Pd3AuIn5Sn3 (Cm)

Pd3AuIn5Sn3 was built from Au4In5Sn3 (I-42m; itself made from AuIn2 by substitution) by replacing 75% of the Au by Cu in an ordered pattern, then replacing Cu by Pd.

Method
The DFT code relaxed the cell in r2SCAN, with the DFT code's soft PAW datasets, plane waves to 500 eV, Gaussian smearing of 0.1 eV. A copy was also relaxed with the hybrid HSE06 and the machine-learned potential SevenNet-0.

Computing times, on virtual CPUs of a shared AMD EPYC server
Method | k-points | One run
r2SCAN | 7×7×7 | 4.5 min on 2 CPUs
r2SCAN (second run) | 7×7×7 | 3.6 min on 2 CPUs
HSE03 | 7×7×7 | 2.6 min on 16 CPUs
HSE06 | 7×7×7 | 2.4 min on 16 CPUs
SevenNet-0 | n/a | under 1 s on 1 CPU
One run is the wall time to compute the 12-atom cell from scratch, at fixed geometry with those k-points, plus any analysis of its bands, orbitals and charges, which differs between methods.

HSE06 tends to make a metal's bands too wide and its moments too large, so a GGA is often nearer to measurement. The density of states is a broadened average over interpolated bands, and can be 20% or more from the value at the Fermi level itself.

Structure
The crystal is monoclinic (Cm). Its primitive cell in fractional coordinates:
a, b, c = 7.91, 7.897, 7.908 Å; α, β, γ = 131.6°, 131.64°, 70.78°
In 0.002 0.5034 0.5089
In 0.4931 0.9945 0.4911
In 0.7511 0.7582 0
In 0.0026 0.9932 0
In 0.2533 0.2461 0
Sn 0.7479 0.2476 0.4912
Sn 0.2567 0.7564 0.5088
Sn 0.493 0.5021 0
Pd 0.6228 0.6233 0.4963
Pd 0.1264 0.127 0.5037
Pd 0.3776 0.8734 0
Au 0.8735 0.3749 0

Properties
Property | Method and value
Formation energy (eV/atom) | r2SCAN gives −0.398, HSE06 gives −0.451, SevenNet-0 gives −0.387
Volume per atom (Å³) | r2SCAN gives 22.54, HSE06 gives 22.54, SevenNet-0 gives 23.40
Bulk modulus (GPa) | SevenNet-0 gives 64
Density of states within 0.4 eV of E_F (states/eV per atom) | r2SCAN gives 0.33, HSE06 gives 0.30

It has no band gap in r2SCAN, and the states at the Fermi level are mainly In p and Sn p. It has none in HSE03 or HSE06 either.

Stability
At 0 K, SevenNet-0 finds no imaginary vibration at the zone centre.